Relaxed structures: ZrSnS4

In ZrSnS4, one S atom in 16 (site 4 of 4) was replaced by P, As or Sb. All runs used one cell of 24 atoms, in which the atoms and the lattice relaxed.

P substituting for S (site 4 of 4) in ZrSnS4 (P3m1), 1 in 16, spin-polarized, relaxed in PBE+D3(BJ) (VASP):
{"group": "P3m1", "cell": {"a": 7.291, "c": 11.606}, "sites": [["P", "1a", 0, 0, 0.4846], ["S", "1a", 0, 0, 0.001], ["S", "1b", "1/3", "2/3", 0.7479], ["S", "1c", "2/3", "1/3", 0.2514], ["S", "3d", 0.0019, 0.501, 0.0018], ["S", "3d", 0.1656, 0.3313, 0.2529], ["S", "3d", 0.3371, 0.1686, 0.7547], ["S", "3d", 0.5012, 0.0024, 0.4947], ["Sn", "1c", "2/3", "1/3", 0.6242], ["Sn", "3d", 0.1642, 0.3283, 0.6235], ["Zr", "1b", "1/3", "2/3", 0.1291], ["Zr", "3d", 0.3336, 0.1668, 0.1263]]}

As substituting for S (site 4 of 4) in ZrSnS4 (P3m1), 1 in 16, spin-polarized, relaxed in PBE+D3(BJ) (VASP):
{"group": "P3m1", "cell": {"a": 7.294, "c": 11.708}, "sites": [["As", "1a", 0, 0, 0.4749], ["S", "1a", 0, 0, 0.0012], ["S", "1b", "1/3", "2/3", 0.7496], ["S", "1c", "2/3", "1/3", 0.2497], ["S", "3d", 0.0023, 0.5011, 0.0022], ["S", "3d", 0.1655, 0.3311, 0.2509], ["S", "3d", 0.3382, 0.1691, 0.7553], ["S", "3d", 0.5006, 0.0011, 0.4971], ["Sn", "1c", "2/3", "1/3", 0.6242], ["Sn", "3d", 0.1646, 0.3293, 0.6267], ["Zr", "1b", "1/3", "2/3", 0.1288], ["Zr", "3d", 0.3339, 0.167, 0.1251]]}

Sb substituting for S (site 4 of 4) in ZrSnS4 (P3m1), 1 in 16, spin-polarized, relaxed in PBE+D3(BJ) (VASP):
{"group": "P3m1", "cell": {"a": 7.311, "c": 11.823}, "sites": [["S", "1a", 0, 0, 0.0001], ["S", "1b", "1/3", "2/3", 0.7534], ["S", "1c", "2/3", "1/3", 0.2457], ["S", "3d", 0.0041, 0.5021, 0.0015], ["S", "3d", 0.1646, 0.3293, 0.2476], ["S", "3d", 0.3407, 0.1704, 0.7579], ["S", "3d", 0.5003, 0.0006, 0.5012], ["Sb", "1a", 0, 0, 0.4604], ["Sn", "1c", "2/3", "1/3", 0.6255], ["Sn", "3d", 0.1654, 0.3309, 0.6324], ["Zr", "1b", "1/3", "2/3", 0.1288], ["Zr", "3d", 0.3348, 0.1674, 0.1214]]}
